Relaxed structures: Sn2Si3C2Ge3

In Sn2Si3C2Ge3, one Sn atom in 6 (4-fold site) was replaced by Al, Ga or Sb. All runs used one cell of 30 atoms, in which the atoms and the lattice relaxed.

Sn2Si3C2Ge3 (Cm), relaxed in PBEsol (our DFT code):
{"group": "Cm", "cell": {"a": 6.444, "b": 3.72, "c": 15.937, "beta": 97.75}, "sites": [["C", "2a", 0.043, 0, 0.129], ["C", "2a", 0.2569, 0, 0.7711], ["Ge", "2a", 0.1505, 0.5, 0.9515], ["Ge", "2a", 0.349, 0.5, 0.5465], ["Ge", "2a", 0.4468, 0, 0.3403], ["Si", "2a", 0.003, 0, 0.009], ["Si", "2a", 0.1001, 0.5, 0.801], ["Si", "2a", 0.299, 0.5, 0.3969], ["Sn", "2a", 0.211, 0, 0.6323], ["Sn", "2a", 0.3908, 0, 0.1724]]}

Sn2Si3C2Ge3 (Cm), relaxed in LDA (CP2K):
{"group": "Cm", "cell": {"a": 6.38, "b": 3.684, "c": 15.681, "beta": 97.8}, "sites": [["C", "2a", 0.0433, 0, 0.1299], ["C", "2a", 0.2562, 0, 0.7685], ["Ge", "2a", 0.1506, 0.5, 0.9518], ["Ge", "2a", 0.3495, 0.5, 0.5481], ["Ge", "2a", 0.4472, 0, 0.3415], ["Si", "2a", 0.0029, 0, 0.0089], ["Si", "2a", 0.1001, 0.5, 0.8007], ["Si", "2a", 0.2992, 0.5, 0.3977], ["Sn", "2a", 0.2098, 0, 0.629], ["Sn", "2a", 0.3913, 0, 0.174]]}

Al substituting for Sn (4-fold site) in Sn2Si3C2Ge3 (Cm), 1 in 6, relaxed in PBEsol (our DFT code):
30
Lattice="-5.5185 -3.1861 0 -5.5185 3.1861 0 1.84 -1.0623 -15.7567" pbc="T T T"
Si -5.519 -1.063 -15.616
Si -1.839 -1.061 -15.616
Si -3.678 2.123 -15.611
C -5.519 -1.063 -13.726
C -1.839 -1.061 -13.726
C -3.678 2.123 -13.72
Sn -3.679 -2.121 -13.016
Sn -5.521 1.06 -13.016
Sn -1.836 1.06 -13.014
Ge -3.678 -2.126 -10.374
Ge -5.516 1.063 -10.374
Ge -1.84 1.062 -10.372
Si -7.358 -0.001 -9.453
Si -3.679 0.001 -9.453
Si 0.002 -0.001 -9.453
Ge -7.578 -0.126 -7.108
Ge 0.22 -0.127 -7.108
Ge -3.68 0.254 -7.108
Sn -5.519 -1.062 -5.891
Sn -1.84 -1.062 -5.891
Al -3.679 2.124 -5.602
C -5.518 -1.063 -3.672
C -1.839 -1.062 -3.672
C -3.678 2.124 -3.643
Si -3.68 -2.121 -3.177
Si -5.522 1.061 -3.177
Si -1.836 1.06 -3.177
Ge -3.68 -2.123 -0.8
Ge -5.52 1.062 -0.8
Ge -1.837 1.06 -0.8

Al substituting for Sn (4-fold site) in Sn2Si3C2Ge3 (Cm), 1 in 6, relaxed in r2SCAN (our DFT code):
30
Lattice="-5.5722 -3.2171 0 -5.5723 3.2172 0 1.8579 -1.0726 -15.6716" pbc="T T T"
Si -5.572 -1.073 -15.545
Si -1.857 -1.072 -15.545
Si -3.714 2.145 -15.539
C -5.572 -1.073 -13.651
C -1.857 -1.072 -13.651
C -3.715 2.145 -13.643
Sn -3.714 -2.141 -12.938
Sn -5.575 1.07 -12.938
Sn -1.854 1.07 -12.938
Ge -3.715 -2.142 -10.29
Ge -5.575 1.071 -10.29
Ge -1.854 1.071 -10.29
Si -7.435 -0.004 -9.399
Si -3.714 0.006 -9.399
Si 0.006 -0.003 -9.399
Ge -7.62 -0.112 -7.052
Ge 0.19 -0.11 -7.052
Ge -3.713 0.221 -7.052
Sn -5.571 -1.072 -5.891
Sn -1.857 -1.074 -5.891
Al -3.716 2.145 -5.645
C -5.572 -1.074 -3.675
C -1.856 -1.071 -3.675
C -3.717 2.146 -3.676
Si -3.717 -2.152 -3.148
Si -5.568 1.078 -3.148
Si -1.859 1.073 -3.149
Ge -3.716 -2.145 -0.774
Ge -5.573 1.073 -0.774
Ge -1.856 1.072 -0.774

Al substituting for Sn (4-fold site) in Sn2Si3C2Ge3 (Cm), 1 in 6, relaxed in LDA (CP2K):
30
Lattice="-5.4678 -3.1569 -0.0002 -5.4677 3.1568 -0.0003 1.8223 -1.0521 -15.5183" pbc="T T T"
Si -5.469 -1.053 -15.382
Si -1.823 -1.051 -15.382
Si -3.645 2.104 -15.377
C -5.469 -1.052 -13.507
C -1.823 -1.051 -13.507
C -3.645 2.104 -13.501
Sn -3.646 -2.101 -12.805
Sn -5.471 1.051 -12.805
Sn -1.82 1.051 -12.804
Ge -3.645 -2.105 -10.207
Ge -5.468 1.053 -10.208
Ge -1.822 1.052 -10.206
Si -7.293 -0.001 -9.309
Si -3.645 0.003 -9.308
Si 0.003 -0.002 -9.307
Ge -7.489 -0.115 -6.986
Ge 0.198 -0.114 -6.984
Ge -3.645 0.229 -6.986
Sn -5.468 -1.052 -5.83
Sn -1.823 -1.053 -5.83
Al -3.645 2.104 -5.559
C -5.468 -1.054 -3.644
C -1.821 -1.052 -3.644
C -3.646 2.105 -3.619
Si -3.647 -2.107 -3.13
Si -5.467 1.055 -3.13
Si -1.821 1.051 -3.13
Ge -3.646 -2.103 -0.777
Ge -5.47 1.052 -0.778
Ge -1.82 1.051 -0.777

Ga substituting for Sn (4-fold site) in Sn2Si3C2Ge3 (Cm), 1 in 6, relaxed in PBEsol (our DFT code):
30
Lattice="-5.5305 -3.1935 -0.0002 -5.5301 3.1928 -0.0004 1.8425 -1.0638 -15.7325" pbc="T T T"
Si -5.531 -1.064 -15.594
Si -1.844 -1.064 -15.594
Si -3.688 2.129 -15.589
C -5.531 -1.064 -13.705
C -1.844 -1.064 -13.704
C -3.688 2.129 -13.697
Sn -3.688 -2.124 -12.995
Sn -5.535 1.063 -12.995
Sn -1.841 1.063 -12.995
Ge -3.687 -2.126 -10.351
Ge -5.533 1.063 -10.351
Ge -1.841 1.063 -10.351
Si -7.38 -0.004 -9.434
Si -3.687 0.007 -9.434
Si 0.006 -0.004 -9.434
Ge -7.564 -0.109 -7.084
Ge 0.188 -0.109 -7.084
Ge -3.688 0.219 -7.083
Sn -5.531 -1.064 -5.876
Sn -1.844 -1.064 -5.876
Ga -3.687 2.129 -5.653
C -5.53 -1.065 -3.668
C -1.843 -1.064 -3.668
C -3.687 2.128 -3.672
Si -3.688 -2.132 -3.173
Si -5.529 1.066 -3.173
Si -1.844 1.065 -3.173
Ge -3.688 -2.13 -0.796
Ge -5.53 1.065 -0.796
Ge -1.842 1.064 -0.796

Ga substituting for Sn (4-fold site) in Sn2Si3C2Ge3 (Cm), 1 in 6, relaxed in r2SCAN (our DFT code):
30
Lattice="-5.5789 -3.2211 -0.0001 -5.5788 3.2209 -0.0002 1.8592 -1.0734 -15.6572" pbc="T T T"
Si -5.579 -1.073 -15.532
Si -1.86 -1.074 -15.532
Si -3.72 2.148 -15.526
C -5.579 -1.073 -13.638
C -1.86 -1.074 -13.638
C -3.72 2.148 -13.629
Sn -3.72 -2.143 -12.925
Sn -5.583 1.072 -12.925
Sn -1.856 1.072 -12.926
Ge -3.719 -2.142 -10.276
Ge -5.584 1.071 -10.276
Ge -1.856 1.071 -10.277
Si -7.447 -0.005 -9.386
Si -3.72 0.01 -9.386
Si 0.008 -0.005 -9.387
Ge -7.604 -0.097 -7.033
Ge 0.165 -0.095 -7.035
Ge -3.718 0.192 -7.033
Sn -5.578 -1.074 -5.875
Sn -1.859 -1.074 -5.875
Ga -3.72 2.148 -5.692
C -5.579 -1.075 -3.67
C -1.858 -1.073 -3.669
C -3.721 2.148 -3.696
Si -3.722 -2.158 -3.148
Si -5.571 1.081 -3.148
Si -1.864 1.076 -3.149
Ge -3.72 -2.149 -0.773
Ge -5.578 1.075 -0.773
Ge -1.859 1.074 -0.773

Ga substituting for Sn (4-fold site) in Sn2Si3C2Ge3 (Cm), 1 in 6, relaxed in LDA (CP2K):
30
Lattice="-5.4774 -3.1627 -0.0002 -5.4771 3.1622 -0.0005 1.8247 -1.0535 -15.5011" pbc="T T T"
Si -5.479 -1.054 -15.367
Si -1.827 -1.053 -15.367
Si -3.652 2.109 -15.362
C -5.479 -1.054 -13.492
C -1.827 -1.053 -13.491
C -3.652 2.109 -13.484
Sn -3.653 -2.104 -12.79
Sn -5.482 1.053 -12.791
Sn -1.824 1.053 -12.79
Ge -3.652 -2.105 -10.191
Ge -5.481 1.053 -10.192
Ge -1.823 1.053 -10.191
Si -7.31 -0.004 -9.295
Si -3.652 0.008 -9.295
Si 0.006 -0.004 -9.294
Ge -7.471 -0.097 -6.967
Ge 0.168 -0.097 -6.966
Ge -3.652 0.194 -6.966
Sn -5.477 -1.054 -5.817
Sn -1.826 -1.054 -5.816
Ga -3.651 2.108 -5.608
C -5.477 -1.056 -3.64
C -1.824 -1.053 -3.64
C -3.653 2.109 -3.635
Si -3.654 -2.116 -3.127
Si -5.472 1.059 -3.127
Si -1.828 1.056 -3.127
Ge -3.653 -2.108 -0.775
Ge -5.478 1.055 -0.775
Ge -1.824 1.053 -0.775

Sb substituting for Sn (4-fold site) in Sn2Si3C2Ge3 (Cm), 1 in 6, relaxed in PBEsol (our DFT code):
30
Lattice="-5.6135 -3.2415 -0.0001 -5.613 3.2407 -0.0001 1.8706 -1.08 -15.7059" pbc="T T T"
Si -5.613 -1.078 -15.574
Si -1.873 -1.082 -15.573
Si -3.745 2.162 -15.573
C -5.614 -1.079 -13.675
C -1.873 -1.081 -13.675
C -3.743 2.161 -13.674
Sn -3.744 -2.16 -13.003
Sn -5.615 1.081 -13.003
Sn -1.872 1.081 -13.003
Ge -3.744 -2.156 -10.348
Ge -5.618 1.079 -10.348
Ge -1.865 1.077 -10.348
Si -7.492 -0.005 -9.473
Si -3.742 0.008 -9.473
Si 0.007 -0.004 -9.467
Ge -7.442 0.018 -7.103
Ge -3.737 -0.046 -7.103
Ge -0.037 0.022 -7.097
Sn -5.608 -1.08 -5.762
Sn -1.869 -1.085 -5.762
Sb -3.739 2.159 -5.836
C -5.62 -1.082 -3.58
C -1.874 -1.074 -3.58
C -3.736 2.157 -3.634
Si -3.743 -2.121 -3.14
Si -5.648 1.06 -3.14
Si -1.842 1.063 -3.138
Ge -3.744 -2.164 -0.762
Ge -5.611 1.083 -0.762
Ge -1.875 1.083 -0.761

Sb substituting for Sn (4-fold site) in Sn2Si3C2Ge3 (Cm), 1 in 6, relaxed in r2SCAN (our DFT code) (doubtful: this method may have relaxed the cell to another structure than the given one):
30
Lattice="-5.7999 -3.3419 -0.0096 -5.8057 3.3519 -0.0192 1.8949 -1.094 -15.467" pbc="T T T"
Si -5.817 -1.098 -15.448
Si -1.951 -1.107 -15.439
Si -3.891 2.246 -15.269
C -5.826 -1.094 -13.534
C -1.96 -1.101 -13.524
C -3.899 2.251 -13.387
Sn -3.886 -2.191 -12.816
Sn -5.846 1.119 -12.826
Sn -1.957 1.13 -12.818
Ge -5.847 1.108 -10.159
Ge -1.971 1.138 -10.151
Ge -3.878 -2.184 -10.15
Si -0.021 0.012 -9.408
Si -7.782 0.02 -9.305
Si -3.903 0.036 -9.295
Ge -0.096 0.055 -7.079
Ge -3.921 -0.003 -6.893
Ge -7.758 0.055 -6.903
Sb -3.992 2.305 -5.813
Sn -5.86 -1.135 -5.71
Sn -1.941 -1.051 -5.701
C -4.173 2.409 -3.719
C -5.799 -1.459 -3.631
C -1.63 -0.942 -3.621
Si -4.404 -2.544 -3.059
Si -5.799 1.744 -3.068
Si -1.355 0.782 -3.007
Ge -3.882 -2.273 -0.76
Ge -5.772 1.157 -0.769
Ge -1.874 1.082 -0.731

Sb substituting for Sn (4-fold site) in Sn2Si3C2Ge3 (Cm), 1 in 6, relaxed in LDA (CP2K):
30
Lattice="-5.5476 -3.2043 -0.0006 -5.5464 3.2022 -0.0013 1.846 -1.0658 -15.499" pbc="T T T"
Si -5.55 -1.065 -15.367
Si -1.853 -1.067 -15.366
Si -3.703 2.138 -15.37
C -5.551 -1.066 -13.486
C -1.854 -1.066 -13.485
C -3.702 2.137 -13.489
Sn -3.703 -2.134 -12.808
Sn -5.551 1.07 -12.808
Sn -1.853 1.07 -12.809
Ge -3.703 -2.13 -10.202
Ge -5.554 1.068 -10.202
Ge -1.847 1.066 -10.202
Si -7.406 -0.003 -9.344
Si -3.701 0.009 -9.343
Si 0.003 -0.002 -9.337
Ge -3.693 -0.052 -7
Ge -7.349 0.02 -7
Ge -0.042 0.024 -6.991
Sb -3.693 2.132 -5.797
Sn -5.543 -1.067 -5.73
Sn -1.849 -1.073 -5.729
C -5.555 -1.065 -3.57
C -1.856 -1.063 -3.569
C -3.679 2.124 -3.6
Si -3.69 -2.099 -3.097
Si -5.575 1.041 -3.098
Si -1.834 1.059 -3.096
Ge -3.699 -2.138 -0.747
Ge -5.546 1.068 -0.748
Ge -1.854 1.07 -0.747
